Orthorhombic TaNbCTe from first principles

The starting structure is that of TaP (I4_1md), with half of the Ta replaced by Nb and P replaced by equal parts of C and Te in one ordered arrangement.

Method
VASP relaxed the cell in PBE, with PBE PAW potentials (C, Nb_sv, Te, Ta_pv), a 520 eV cutoff, Gaussian smearing of 0.1 eV. A copy was also relaxed with the machine-learned potential PET-MAD-S 1.6.

Computing times, on virtual CPUs of a shared server
Method | k-points | One run
PBE (VASP) | 11×11×11 | 2.7 min on 1 CPU
PET-MAD-S 1.6 | n/a | under 1 s on 1 CPU
One run is the wall time to compute the 4-atom cell from scratch, at fixed geometry with those k-points, plus any analysis of its bands, orbitals and charges, which differs between methods.

The density of states is a broadened average over interpolated bands, and can be 20% or more from the value at the Fermi level itself. The orbitals' densities at the program's own Fermi level add up to more than the PBE density of states. Two such values in three are over 10% too low, and some by half. The formation energy's elemental references include diamond-cubic C. The Fermi velocity is from interpolated bands, which at times puts it 10 to 20% too low.

Structure
The crystal is orthorhombic (Imm2). Its primitive cell in extended XYZ format, in Å:
4
Lattice="-3.3218 0 0 0 3.1978 0 1.6609 -1.5989 -6.2479" pbc="T T T"
C 0 1.599 -1.015
Nb 0 0 -2.676
Te -1.661 1.599 -4.248
Ta -1.661 0 -0.408

Properties
Formation energy (eV/atom): PBE gives 0.003, PET-MAD-S 1.6 gives −0.083
Volume per atom (Å³): PBE gives 16.59, PET-MAD-S 1.6 gives 16.55
Bulk modulus (GPa): PBE gives 149, PET-MAD-S 1.6 gives 146
Density of states at E_F (states/eV per atom): PBE gives 0.25
Shear modulus (GPa): PBE gives 89, PET-MAD-S 1.6 gives 89
Debye temperature from elasticity (K): PBE gives 381, PET-MAD-S 1.6 gives 381
Highest phonon at Γ (cm⁻¹): PBE gives 459, PET-MAD-S 1.6 gives 496
Mean Fermi velocity (10⁵ m/s): PBE gives 3.6

It has no band gap in PBE, and the states at the Fermi level are mainly Nb d and Ta d.

Stability
At 0 K, PBE finds no imaginary vibration at the zone centre.